Tetragonal SrNbO2S from first principles

This crystal was derived from SrVO2S (P4/mmm; itself made from SrVO3 by substitution) by replacing V by Nb.

Method
PBEsol: plane-wave DFT (VASP), gave the structure
MACE-MPA-0: machine-learned potential, relaxed for itself

Computing times, on virtual CPUs of a shared server
Method | k-points | One run
PBEsol (VASP) | 9×9×4 | 2.6 min on 2 CPUs
r2SCAN (VASP) | 9×9×4 | 7.8 min on 2 CPUs
MACE-MPA-0 | n/a | under 1 s on 1 CPU
One run is the wall time to compute the 10-atom cell from scratch, at fixed geometry with those k-points, plus any analysis of its bands, orbitals and charges, which differs between methods.

A machine-learned potential finds that this structure, once disturbed, distorts and gains at least 53 meV per atom. The density of states is a broadened average over interpolated bands, and can be 20% or more from the value at the Fermi level itself. The formation energy's elemental references include the S8 molecule.

Structure
The crystal is tetragonal (P4/mmm). Its 10-atom cell in extended XYZ format, in Å:
10
Lattice="4.0357 0 0 0 4.0357 0 0 0 9.8067" pbc="T T T"
O 2.018 0 2.452
O 0 2.018 2.452
O 2.018 0 7.355
O 0 2.018 7.355
S 2.018 2.018 0
S 2.018 2.018 4.903
Nb 2.018 2.018 2.452
Nb 2.018 2.018 7.355
Sr 0 0 0
Sr 0 0 4.903

Properties
Formation energy (eV/atom): PBEsol gives −2.366
Volume per atom (Å³): PBEsol gives 15.97, MACE-MPA-0 gives 16.66
Bulk modulus (GPa): MACE-MPA-0 gives 120
Density of states within 0.4 eV of E_F (states/eV per atom): PBEsol gives 0.28

It has no band gap in PBEsol, and the states at the Fermi level are mainly Nb d.

Stability
At 0 K, MACE-MPA-0 finds it unstable, with imaginary vibration at the zone centre (down to 136i cm⁻¹).